Relaxed structures: Ti13Nb3

In Ti13Nb3, one Ti atom in 26 (site 1 of 7) was replaced by Mo, Hf or Ta. All runs used one cell of 32 atoms, in which the atoms and the lattice relaxed.

Ti13Nb3 (Amm2), relaxed in r2SCAN:
{"group": "Amm2", "cell": {"a": 6.53, "b": 8.88, "c": 9.618}, "sites": [["Nb", "2b", 0.5, 0, 0.5099], ["Nb", "4c", 0.25, 0, 0.7559], ["Ti", "2a", 0, 0, 0.503], ["Ti", "2a", 0, 0, 0.9985], ["Ti", "2b", 0.5, 0, 0.9977], ["Ti", "4c", 0.2493, 0, 0.2526], ["Ti", "4d", 0, 0.2494, 0.8033], ["Ti", "4e", 0.5, 0.2498, 0.304], ["Ti", "8f", 0.2498, 0.248, 0.0551]]}

Ti13Nb3 (Amm2), relaxed in PBEsol:
{"group": "Amm2", "cell": {"a": 6.463, "b": 8.819, "c": 9.448}, "sites": [["Nb", "2b", 0.5, 0, 0.5115], ["Nb", "4c", 0.2495, 0, 0.7572], ["Ti", "2a", 0, 0, 0], ["Ti", "2a", 0, 0, 0.5051], ["Ti", "2b", 0.5, 0, 0.9986], ["Ti", "4c", 0.2512, 0, 0.2544], ["Ti", "4d", 0, 0.2497, 0.302], ["Ti", "4e", 0.5, 0.2494, 0.8024], ["Ti", "8f", 0.2499, 0.247, 0.0535]]}

Ti13Nb3 (Amm2), relaxed in HISS:
{"group": "Amm2", "cell": {"a": 6.537, "b": 8.784, "c": 9.639}, "sites": [["Nb", "2b", 0.5, 0, 0.5102], ["Nb", "4c", 0.2506, 0, 0.7557], ["Ti", "2a", 0, 0, 0.4975], ["Ti", "2a", 0, 0, 0.9961], ["Ti", "2b", 0.5, 0, 0.9965], ["Ti", "4c", 0.2436, 0, 0.2492], ["Ti", "4d", 0, 0.2478, 0.8062], ["Ti", "4e", 0.5, 0.2475, 0.3048], ["Ti", "8f", 0.2484, 0.2494, 0.0572]]}

Ti13Nb3 (Amm2), relaxed in HSE06:
{"group": "Amm2", "cell": {"a": 6.542, "b": 8.803, "c": 9.639}, "sites": [["Nb", "2b", 0.5, 0, 0.509], ["Nb", "4c", 0.251, 0, 0.7548], ["Ti", "2a", 0, 0, 0.4988], ["Ti", "2a", 0, 0, 0.9956], ["Ti", "2b", 0.5, 0, 0.9966], ["Ti", "4c", 0.244, 0, 0.2499], ["Ti", "4d", 0, 0.2477, 0.8059], ["Ti", "4e", 0.5, 0.248, 0.3055], ["Ti", "8f", 0.2489, 0.249, 0.0572]]}

Mo substituting for Ti (site 1 of 7) in Ti13Nb3 (Amm2), 1 in 26, relaxed in r2SCAN:
{"group": "Imm2", "cell": {"a": 8.98, "b": 13.048, "c": 9.443}, "sites": [["Mo", "2a", 0, 0, 0.9801], ["Nb", "4d", 0, 0.12, 0.2261], ["Nb", "4d", 0, 0.2476, 0.482], ["Nb", "4d", 0, 0.3742, 0.2454], ["Ti", "2a", 0, 0, 0.4944], ["Ti", "2b", 0, 0.5, 0.4906], ["Ti", "2b", 0, 0.5, 0.9863], ["Ti", "4c", 0.2262, 0.5, 0.7062], ["Ti", "4c", 0.2463, 0.5, 0.1997], ["Ti", "4d", 0, 0.1217, 0.7461], ["Ti", "4d", 0, 0.2545, 0.0033], ["Ti", "4d", 0, 0.3613, 0.7479], ["Ti", "8e", 0.2404, 0.1204, 0.9586], ["Ti", "8e", 0.2469, 0.2537, 0.2004], ["Ti", "8e", 0.2488, 0.1261, 0.4444]]}

Mo substituting for Ti (site 1 of 7) in Ti13Nb3 (Amm2), 1 in 26, relaxed in PBEsol:
{"group": "Imm2", "cell": {"a": 8.902, "b": 12.909, "c": 9.293}, "sites": [["Mo", "2a", 0, 0, 0.977], ["Nb", "4d", 0, 0.1204, 0.2261], ["Nb", "4d", 0, 0.247, 0.4803], ["Nb", "4d", 0, 0.374, 0.244], ["Ti", "2a", 0, 0, 0.4867], ["Ti", "2b", 0, 0.5, 0.4908], ["Ti", "2b", 0, 0.5, 0.991], ["Ti", "4c", 0.2332, 0.5, 0.7068], ["Ti", "4c", 0.2475, 0.5, 0.2015], ["Ti", "4d", 0, 0.1239, 0.7399], ["Ti", "4d", 0, 0.2526, 0.0011], ["Ti", "4d", 0, 0.3634, 0.7454], ["Ti", "8e", 0.2399, 0.1203, 0.9579], ["Ti", "8e", 0.2455, 0.2512, 0.2036], ["Ti", "8e", 0.2474, 0.3738, 0.9491]]}

Mo substituting for Ti (site 1 of 7) in Ti13Nb3 (Amm2), 1 in 26, relaxed in HSE06:
{"group": "Imm2", "cell": {"a": 9.126, "b": 12.743, "c": 9.516}, "sites": [["Mo", "2a", 0, 0, 0.0188], ["Nb", "4d", 0, 0.1172, 0.7798], ["Nb", "4d", 0, 0.2369, 0.5155], ["Nb", "4d", 0, 0.3721, 0.7436], ["Ti", "2a", 0, 0, 0.5032], ["Ti", "2b", 0, 0.5, 0.0227], ["Ti", "2b", 0, 0.5, 0.4999], ["Ti", "4c", 0.218, 0.5, 0.2907], ["Ti", "4c", 0.2449, 0.5, 0.8043], ["Ti", "4d", 0, 0.1188, 0.2443], ["Ti", "4d", 0, 0.2567, 0.991], ["Ti", "4d", 0, 0.3574, 0.2495], ["Ti", "8e", 0.2433, 0.1226, 0.0401], ["Ti", "8e", 0.2482, 0.259, 0.8062], ["Ti", "8e", 0.2495, 0.1306, 0.5638]]}

Hf substituting for Ti (site 1 of 7) in Ti13Nb3 (Amm2), 1 in 26, relaxed in r2SCAN:
{"group": "Imm2", "cell": {"a": 8.909, "b": 13.134, "c": 9.625}, "sites": [["Hf", "2a", 0, 0, 0.9924], ["Nb", "4d", 0, 0.125, 0.25], ["Nb", "4d", 0, 0.2495, 0.4915], ["Nb", "4d", 0, 0.3761, 0.2421], ["Ti", "2a", 0, 0, 0.497], ["Ti", "2b", 0, 0.5, 0.0014], ["Ti", "2b", 0, 0.5, 0.4969], ["Ti", "4c", 0.2467, 0, 0.7008], ["Ti", "4c", 0.2494, 0.5, 0.6998], ["Ti", "4d", 0, 0.1334, 0.7455], ["Ti", "4d", 0, 0.2483, 0.0023], ["Ti", "4d", 0, 0.3738, 0.7462], ["Ti", "8e", 0.2458, 0.3708, 0.4417], ["Ti", "8e", 0.2467, 0.2478, 0.1949], ["Ti", "8e", 0.2471, 0.3752, 0.9468]]}

Hf substituting for Ti (site 1 of 7) in Ti13Nb3 (Amm2), 1 in 26, relaxed in PBEsol:
{"group": "Imm2", "cell": {"a": 8.843, "b": 13.0, "c": 9.462}, "sites": [["Hf", "2a", 0, 0, 0.0093], ["Nb", "4d", 0, 0.1249, 0.752], ["Nb", "4d", 0, 0.2496, 0.5112], ["Nb", "4d", 0, 0.3759, 0.7591], ["Ti", "2a", 0, 0, 0.5041], ["Ti", "2b", 0, 0.5, 0.5053], ["Ti", "2b", 0, 0.5, 0], ["Ti", "4c", 0.247, 0, 0.2983], ["Ti", "4c", 0.2488, 0.5, 0.2994], ["Ti", "4d", 0, 0.1336, 0.2569], ["Ti", "4d", 0, 0.2484, 0.9991], ["Ti", "4d", 0, 0.3735, 0.2553], ["Ti", "8e", 0.2462, 0.248, 0.8027], ["Ti", "8e", 0.2463, 0.3754, 0.0513], ["Ti", "8e", 0.2467, 0.3707, 0.5562]]}

Hf substituting for Ti (site 1 of 7) in Ti13Nb3 (Amm2), 1 in 26, relaxed in HSE06:
{"group": "Imm2", "cell": {"a": 8.829, "b": 13.177, "c": 9.649}, "sites": [["Hf", "2a", 0, 0, 0.9904], ["Nb", "4d", 0, 0.1245, 0.2502], ["Nb", "4d", 0, 0.2493, 0.4943], ["Nb", "4d", 0, 0.3759, 0.2429], ["Ti", "2a", 0, 0, 0.5014], ["Ti", "2b", 0, 0.5, 0.0036], ["Ti", "2b", 0, 0.5, 0.4994], ["Ti", "4c", 0.2466, 0, 0.702], ["Ti", "4c", 0.2499, 0.5, 0.6978], ["Ti", "4d", 0, 0.1341, 0.7475], ["Ti", "4d", 0, 0.249, 0.0035], ["Ti", "4d", 0, 0.3744, 0.7491], ["Ti", "8e", 0.2443, 0.3701, 0.4396], ["Ti", "8e", 0.2466, 0.2477, 0.1929], ["Ti", "8e", 0.249, 0.3752, 0.9446]]}

Ta substituting for Ti (site 1 of 7) in Ti13Nb3 (Amm2), 1 in 26, relaxed in r2SCAN:
{"group": "Imm2", "cell": {"a": 8.879, "b": 13.137, "c": 9.57}, "sites": [["Nb", "4d", 0, 0.1249, 0.241], ["Nb", "4d", 0, 0.2495, 0.4888], ["Nb", "4d", 0, 0.3753, 0.2442], ["Ta", "2a", 0, 0, 0.9931], ["Ti", "2a", 0, 0, 0.4966], ["Ti", "2b", 0, 0.5, 0.0029], ["Ti", "2b", 0, 0.5, 0.4953], ["Ti", "4c", 0.2474, 0, 0.7001], ["Ti", "4c", 0.2487, 0, 0.1951], ["Ti", "4d", 0, 0.1286, 0.7482], ["Ti", "4d", 0, 0.2512, 0.0019], ["Ti", "4d", 0, 0.3762, 0.7464], ["Ti", "8e", 0.2482, 0.3761, 0.9459], ["Ti", "8e", 0.2483, 0.1262, 0.9472], ["Ti", "8e", 0.2498, 0.2503, 0.1966]]}

Ta substituting for Ti (site 1 of 7) in Ti13Nb3 (Amm2), 1 in 26, relaxed in PBEsol:
{"group": "Imm2", "cell": {"a": 8.828, "b": 12.971, "c": 9.418}, "sites": [["Nb", "4d", 0, 0.1247, 0.2397], ["Nb", "4d", 0, 0.2499, 0.4868], ["Nb", "4d", 0, 0.3756, 0.2426], ["Ta", "2a", 0, 0, 0.9903], ["Ti", "2a", 0, 0, 0.494], ["Ti", "2b", 0, 0.5, 0.0011], ["Ti", "2b", 0, 0.5, 0.4933], ["Ti", "4c", 0.2467, 0, 0.7013], ["Ti", "4c", 0.25, 0, 0.1974], ["Ti", "4d", 0, 0.1297, 0.7457], ["Ti", "4d", 0, 0.2511, 0.0007], ["Ti", "4d", 0, 0.3749, 0.7451], ["Ti", "8e", 0.2472, 0.1263, 0.9489], ["Ti", "8e", 0.2473, 0.3758, 0.9478], ["Ti", "8e", 0.2485, 0.2502, 0.1984]]}

Ta substituting for Ti (site 1 of 7) in Ti13Nb3 (Amm2), 1 in 26, relaxed in HISS:
{"group": "Imm2", "cell": {"a": 8.787, "b": 13.146, "c": 9.609}, "sites": [["Nb", "4d", 0, 0.1241, 0.7605], ["Nb", "4d", 0, 0.2469, 0.5114], ["Nb", "4d", 0, 0.3745, 0.7523], ["Ta", "2a", 0, 0, 0.0061], ["Ti", "2a", 0, 0, 0.4964], ["Ti", "2b", 0, 0.5, 0.498], ["Ti", "2b", 0, 0.5, 0.9958], ["Ti", "4c", 0.2487, 0, 0.8096], ["Ti", "4c", 0.2496, 0, 0.3007], ["Ti", "4d", 0, 0.1263, 0.247], ["Ti", "4d", 0, 0.252, 0.9966], ["Ti", "4d", 0, 0.378, 0.2516], ["Ti", "8e", 0.2484, 0.2481, 0.3053], ["Ti", "8e", 0.2487, 0.373, 0.5535], ["Ti", "8e", 0.2497, 0.3769, 0.0579]]}

Ta substituting for Ti (site 1 of 7) in Ti13Nb3 (Amm2), 1 in 26, relaxed in HSE06:
{"group": "Imm2", "cell": {"a": 8.779, "b": 13.175, "c": 9.621}, "sites": [["Nb", "4d", 0, 0.1244, 0.2417], ["Nb", "4d", 0, 0.2488, 0.4911], ["Nb", "4d", 0, 0.3747, 0.2472], ["Ta", "2a", 0, 0, 0.9923], ["Ti", "2a", 0, 0, 0.5027], ["Ti", "2b", 0, 0.5, 0.0052], ["Ti", "2b", 0, 0.5, 0.4998], ["Ti", "4c", 0.2475, 0, 0.1912], ["Ti", "4c", 0.2484, 0, 0.6992], ["Ti", "4d", 0, 0.1279, 0.7515], ["Ti", "4d", 0, 0.2519, 0.0029], ["Ti", "4d", 0, 0.3781, 0.7489], ["Ti", "8e", 0.2495, 0.2494, 0.6944], ["Ti", "8e", 0.2498, 0.373, 0.4451], ["Ti", "8e", 0.2498, 0.1234, 0.4431]]}
